Relaxed structures: MgPb2TeO6

In MgPb2TeO6, every Mg atom was replaced by Ca, Co or Sr. Each began in the structure of MgPb2TeO6, and the atoms and the lattice relaxed within its symmetry.

CoPb2TeO6 (Fm-3m), spin-polarized, not the ground state, unstable to distortion according to a learned potential, relaxed in PBE (VASP):
{"group": "Fm-3m", "cell": {"a": 8.078}, "sites": [["Co", "4a", 0, 0, 0], ["O", "24e", 0, 0, 0.2577], ["Pb", "8c", 0.25, 0.25, 0.25], ["Te", "4b", 0, 0, 0.5]]}
